Computed properties of CrFe2Ru (I4/mmm)

CrFe2Ru was derived from CrFe2Rh (I4/mmm) by replacing Rh by Ru.

Our DFT code relaxed the cell in PBEsol, with our DFT code's soft PAW datasets, plane waves to 420 eV, Gaussian smearing of 0.1 eV. That geometry also served for LDA (GPAW). A copy was also relaxed with the machine-learned potential MACE-MPA-0.

Computing times, on virtual CPUs of a shared Intel Xeon server
Method | k-points | One run
PBEsol (our DFT code) | 13×13×13 | 84 s on 1 CPU
LDA (GPAW) | 13×13×13 | not given
TASK (VASP) | 13×13×13 | not given
RPA@PBEsol (VASP) | n/a | not given
MACE-MPA-0 | n/a | under 1 s on 1 CPU
PBEsol+DMFT (w2dynamics) | 20×20×20 | not given
One run is the wall time to compute the 4-atom cell from scratch, at fixed geometry with those k-points, plus any analysis of its bands, orbitals and charges, which differs between methods. The RPA's time for a cell covers about twenty starts of its program, on the primitive cell and several k-meshes, which count as one run. DMFT's k-points and times are for primitive cells, which can have fewer atoms, and one run covers its bands and all the iterations of its loop.

The Fermi velocity is from interpolated bands, which at times puts it 10 to 20% too low. The density of states is a broadened average over interpolated bands, and can be 20% or more from the value at the Fermi level itself. Bulk CrFe2Ru was computed with parallel spins. At its relaxed geometry under PBEsol, the lower of two antiparallel starts ends within 15 meV per magnetic atom, so the true order is left open.

Property | Method and value
Formation energy (eV/atom) | MACE-MPA-0 gives 0.093
Spin moment per atom (μB) | LDA gives 0.20
Volume per atom (Å³) | MACE-MPA-0 gives 11.89
Bulk modulus (GPa) | MACE-MPA-0 gives 146
Density of states at E_F (states/eV per atom) | LDA gives 1.23
Mean Fermi velocity (10⁵ m/s) | LDA gives 3.2

r2SCAN in our DFT code has no result, as it relaxes the crystal to another structure. The hybrid HSE06 in our DFT code has no result, as its electronic state failed the program's own checks. Dynamical mean-field theory (PBEsol+DMFT in w2dynamics; U = 4.5 eV and J = 0.7 eV on Cr d; U = 6.6 eV and J = 0.82 eV on Fe d; U = 4.7 eV and J = 0.62 eV on Ru d) describes the paramagnet at 600 K. Such results depend on U and J. The paramagnet is a Fermi liquid. It has a mass enhancement of 1.7 and no large unscreened d moment.

At 0 K, PBEsol finds no imaginary vibration at the zone centre. In PBEsol it is unstable against its elements. The RPA's numerical error is about 5 meV per atom in a crystal with a clear gap and 15 in one without (40 in a magnetic metal), or at times three times that, so it doesn't resolve smaller differences. Its formation energies count from magnetic elements whose own energies can be 0.1 to 0.2 eV per atom off. In RPA@PBEsol (VASP), at the PBEsol geometry and so with some strain energy, this crystal's formation energy from the elements is 0.136 eV/atom.

{"space_group": "I4/mmm (No. 139)", "abc_angstrom": [3.542, 3.542, 7.206], "angles": [90, 90, 90], "sites": [["Cr", "2a", 0, 0, 0], ["Fe", "4d", 0, 0.5, 0.25], ["Ru", "2b", 0, 0, 0.5]]}